Magnetic moments of NaCaVO4 (Cmcm)

The starting structure is Materials Project mp-19302.

VASP relaxed the atoms and the lattice in PBE+U, with PBE PAW potentials (O, Na_pv, Ca_pv, V_pv), a 520 eV cutoff, Gaussian smearing of 0.05 eV, U = 3.25 eV on V d and 5×5×3 k-points along the computed cell's own vectors. r2SCAN was run once at that geometry, with no U, from the same starting spins. The spins are collinear and spin–orbit coupling is left out, so no moment has an orbital part. An atom's moment is the part within a sphere round it, so the atoms' moments needn't add up to the cell's.

Computing times, on virtual CPUs of a shared server
Method | k-points | Work | Runs | Total CPU time
PBE+U (VASP) | 5×5×3 | 1 cell of 14 atoms, relaxed | 5 | 88 min
r2SCAN (VASP) | 5×5×3 | 1 cell of 14 atoms, fixed geometry | 1 | 24 min
A total includes any relaxation, mostly from another method's geometry, and further runs for band edges, spin states, other properties or references, whose cells and meshes can differ.

The PBE+U formation energy is against the pure elements, each relaxed by the same method but with no U on V. It includes the fitted corrections of Wang et al. (2021) that the Materials Project uses: −0.687 eV for each O and −1.700 eV for each V. In a test on known compounds, such values lay typically 0.05 eV per atom from measured enthalpies, and over 0.18 in one case of ten. It doesn't show whether the crystal is stable against other compounds.

Property | Method and value
Net spin moment of the 14-atom cell | PBE+U gives 0.00 μB, r2SCAN gives 0.01 μB
Formation energy | PBE+U gives −2.782 eV/atom
Volume | PBE+U gives 14.45 Å³ per atom

In PBE+U the state given has no atom with a moment of 0.1 μB or more, and a gap at the computed k-points. Its spins started with sizes of 3 μB on V. The crystal was first relaxed from a start with parallel spins, and two other patterns of signs were then tried at that geometry. Both ended with much the same moments as the first. An order that wasn't tried may lie lower. The relaxation kept the symmetry of the atoms and their starting spins. Any distortions of under 0.02 Å were then averaged out.

The crystal is orthorhombic, Cmcm (No. 63), with a = 5.973 Å, b = 9.414 Å, c = 7.195 Å. These and the sites are of the conventional cell, and the computed one has 14 atoms.

Element | Site | Position | Spin moment in PBE+U (μB) | Spin moment in r2SCAN (μB)
O | 8f | 0, 0.7447, 0.0565 | 0.00 | 0.00
O | 8g | 0.2594, 0.4625, 1/4 | 0.00 | 0.00
Na | 4c | 0, 0.1783, 1/4 | 0.00 | 0.00
Ca | 4b | 0, 1/2, 0 | 0.00 | 0.00
V | 4c | 0, 0.1483, 3/4 | 0.00 | 0.00